Relaxed structures: Cu3Sn

Shear strain was applied to Cu3Sn between [100] and [010]. The strain is the decrease of the right angle between them, in hundredths of a radian. Only the atoms relaxed in the strained cells.

Cu3Sn (Pmmn), +1.2% shear strain between [100] and [010], relaxed in r2SCAN (VASP):
{"group": "P2/c", "cell": {"a": 4.283, "b": 4.801, "c": 6.909, "beta": 127.62}, "sites": [["Cu", "2e", 0, 0.2013, 0.75], ["Cu", "4g", 0.2528, 0.3451, 0.5033], ["Sn", "2f", 0.5, 0.1576, 0.25]]}

Cu3Sn (Pmmn), +1.2% shear strain between [100] and [010], relaxed in PBEsol (VASP):
{"group": "P2/c", "cell": {"a": 4.259, "b": 4.787, "c": 6.865, "beta": 127.66}, "sites": [["Cu", "2e", 0, 0.2015, 0.75], ["Cu", "4g", 0.2526, 0.3457, 0.503], ["Sn", "2f", 0.5, 0.1559, 0.25]]}

Cu3Sn (Pmmn), +2.4% shear strain between [100] and [010], relaxed in r2SCAN (VASP):
{"group": "P2/c", "cell": {"a": 4.283, "b": 4.801, "c": 6.868, "beta": 127.19}, "sites": [["Cu", "2e", 0, 0.201, 0.75], ["Cu", "4g", 0.2523, 0.3454, 0.5032], ["Sn", "2f", 0.5, 0.1575, 0.25]]}

Cu3Sn (Pmmn), +2.4% shear strain between [100] and [010], relaxed in PBEsol (VASP):
{"group": "P2/c", "cell": {"a": 4.26, "b": 4.787, "c": 6.825, "beta": 127.23}, "sites": [["Cu", "2e", 0, 0.2012, 0.75], ["Cu", "4g", 0.2522, 0.3459, 0.503], ["Sn", "2f", 0.5, 0.1558, 0.25]]}

Cu3Sn (Pmmn), +3.6% shear strain between [100] and [010], relaxed in r2SCAN (VASP):
{"group": "P2/c", "cell": {"a": 4.284, "b": 4.801, "c": 6.828, "beta": 126.77}, "sites": [["Cu", "2e", 0, 0.2004, 0.75], ["Cu", "4g", 0.2518, 0.3457, 0.5031], ["Sn", "2f", 0.5, 0.1573, 0.25]]}

Cu3Sn (Pmmn), +3.6% shear strain between [100] and [010], relaxed in PBEsol (VASP):
{"group": "P2/c", "cell": {"a": 4.26, "b": 4.787, "c": 6.785, "beta": 126.8}, "sites": [["Cu", "2e", 0, 0.2007, 0.75], ["Cu", "4g", 0.2517, 0.3463, 0.5029], ["Sn", "2f", 0.5, 0.1554, 0.25]]}
